Computed properties of Fe4Pd (Fmmm)

This crystal was modelled from Fe4Ni (Fmmm; itself made from Fe by substitution) by replacing Ni by Pd.

How was it computed?
Structure relaxed by PBEsol in the program VASP. Relaxed separately: the machine-learned potential MACE-MPA-0.

Computing times, on virtual CPUs of a shared Intel Xeon server
Method | k-points | One run
PBEsol (VASP) | 17×17×17 | 4.2 min on 16 CPUs
MACE-MPA-0 | n/a | under 1 s on 1 CPU
One run is the wall time to compute the 5-atom cell from scratch, at fixed geometry with those k-points, plus any analysis of its bands, orbitals and charges, which differs between methods.

The density of states is a broadened average over interpolated bands, and can be 20% or more from the value at the Fermi level itself. The spins were started parallel, and another order may lie lower.

What does the calculation predict?
Formation energy (eV/atom): PBEsol gives 0.077, MACE-MPA-0 gives 0.061
Spin moment per atom (μB): PBEsol gives 2.01
Volume per atom (Å³): PBEsol gives 11.99, MACE-MPA-0 gives 12.85
Bulk modulus (GPa): MACE-MPA-0 gives 183
Density of states at E_F (states/eV per atom): PBEsol gives 0.95

It has no band gap in PBEsol, and the states at the Fermi level are mainly Fe d.

What is known of its stability?
At 0 K, MACE-MPA-0 finds no imaginary vibration in a supercell of 80 atoms. In PBEsol it is unstable against its elements.

Where are the atoms?
The crystal is orthorhombic (Fmmm). Its primitive cell in fractional coordinates:
a, b, c = 2.524, 2.524, 10.058 Å; α, β, γ = 94.85°, 85.15°, 70.99°
Fe 0.2018 0.7982 0.5963
Fe 0.6069 0.3931 0.7862
Fe 0.3931 0.6069 0.2138
Fe 0.7982 0.2018 0.4037
Pd 0 0 0